Relaxed structures: CoCuAl2

In CoCuAl2, every Cu atom was replaced by Ti or Ni. Each began in the structure of CoCuAl2, and the atoms and the lattice relaxed within its symmetry.

CoCuAl2 (R3m), spin-polarized, relaxed in PBEsol (VASP):
{"group": "R3m", "cell": {"a": 2.716, "c": 24.411}, "sites": [["Al", "3a", 0, 0, 0.5084], ["Al", "3a", 0, 0, 0.7451], ["Co", "3a", 0, 0, 0.25], ["Cu", "3a", 0, 0, 0.9965]]}

CoTiAl2 (R3m), held on the lattice of CoCuAl2, spin-polarized, relaxed in PBEsol (VASP):
{"group": "R3m", "cell": {"a": 2.716, "c": 24.411}, "sites": [["Al", "3a", 0, 0, 0.2505], ["Al", "3a", 0, 0, 0.4914], ["Co", "3a", 0, 0, 0.7498], ["Ti", "3a", 0, 0, 0.0083]]}
